Relaxed structures: TaNb5As3P3

In TaNb5As3P3, one P atom in 9 (next to 6 Nb) was replaced by S or Se. All runs used one cell of 36 atoms, in which the atoms and the lattice relaxed.

TaNb5As3P3 (C2), relaxed in PBEsol (Quantum ESPRESSO):
{"group": "C2", "cell": {"a": 4.786, "b": 11.435, "c": 7.545, "beta": 108.2}, "sites": [["As", "2b", 0, 0.4996, 0.5], ["As", "4c", 0.1699, 0.7502, 0.3343], ["Nb", "2a", 0, 0.8361, 0], ["Nb", "4c", 0.1683, 0.3338, 0.3249], ["Nb", "4c", 0.1759, 0.5826, 0.8411], ["P", "2a", 0, 0.2522, 0], ["P", "4c", 0.1679, 0.0018, 0.8326], ["Ta", "2b", 0, 0.0796, 0.5]]}

S substituting for P (next to 6 Nb) in TaNb5As3P3 (C2), 1 in 9, relaxed in PBEsol (Quantum ESPRESSO):
36
Lattice="-0.0185 -5.7401 7.1498 -0.0185 5.7401 7.1498 -7.1639 -5.7401 0.0185" pbc="T T T"
Nb -1.174 -0.948 1.139
Nb -4.811 -3.836 2.328
As -2.404 -2.873 2.401
Ta -5.98 -6.656 3.592
As -3.595 -5.732 3.588
Ta -3.591 -0.915 3.583
As -1.203 0.008 3.578
As -7.166 -8.613 4.773
Nb -7.147 -3.834 4.845
Nb -2.373 -3.838 4.836
As -4.775 -2.87 4.767
Nb -3.626 -6.69 6.027
P -5.992 -5.752 5.969
Nb -6.012 -0.947 6.028
Nb -1.233 -0.948 6.017
P -3.603 -0.028 5.96
P -0.022 2.848 7.149
Nb -7.181 -9.602 7.168
S -4.794 -8.635 7.162
Nb -4.794 -3.858 7.162
P -2.403 -2.892 7.157
Nb -2.408 1.878 7.156
Nb -5.963 -6.69 8.297
Nb -3.576 -0.947 8.296
P -1.203 -0.019 8.347
P -3.597 -5.752 8.356
P -5.986 -0.028 8.364
Nb -2.441 -3.834 9.48
As -0.04 -2.868 9.54
Nb -0.052 1.902 9.47
As -4.814 -2.87 9.557
As -5.994 -5.732 10.737
Ta -1.222 -0.912 10.728
As -2.403 -2.868 11.916
Nb -4.777 -3.836 11.997
P -1.24 -0.019 13.109

Se substituting for P (next to 6 Nb) in TaNb5As3P3 (C2), 1 in 9, relaxed in PBEsol (Quantum ESPRESSO):
36
Lattice="-0.0249 -5.7482 7.1704 -0.0249 5.7482 7.1704 -7.1806 -5.7482 0.0249" pbc="T T T"
Nb -1.183 -0.951 1.144
Nb -4.833 -3.86 2.393
As -2.416 -2.887 2.407
Ta -5.998 -6.666 3.615
Ta -3.601 -0.918 3.589
As -1.209 0.007 3.589
As -7.183 -8.635 4.797
As -4.787 -2.866 4.8
Nb -7.166 -3.837 4.865
Nb -2.384 -3.843 4.851
Nb -3.618 -6.665 6.029
P -6.008 -5.753 5.994
Nb -1.235 -0.951 6.035
P -3.607 -0.025 5.97
Nb -6.029 -0.943 6.057
Se -4.812 -8.656 7.187
Nb -4.812 -3.857 7.187
Nb -0.07 -3.884 7.176
P -7.198 -2.892 7.198
P -2.426 -2.892 7.176
Nb -2.374 1.864 7.173
Nb -6.006 -6.665 8.345
Nb -3.595 -0.943 8.317
P -3.616 -5.753 8.38
P -6.017 -0.025 8.404
P -1.218 -0.024 8.377
Nb -2.457 -3.837 9.509
Nb -0.059 1.905 9.499
As -4.837 -2.866 9.574
As -0.05 -2.872 9.567
As -6.024 -5.749 10.778
Ta -1.234 -0.916 10.76
As -3.625 -0.001 10.766
Nb -4.791 -3.86 11.981
As -2.418 -2.872 11.952
P -1.25 -0.024 13.143
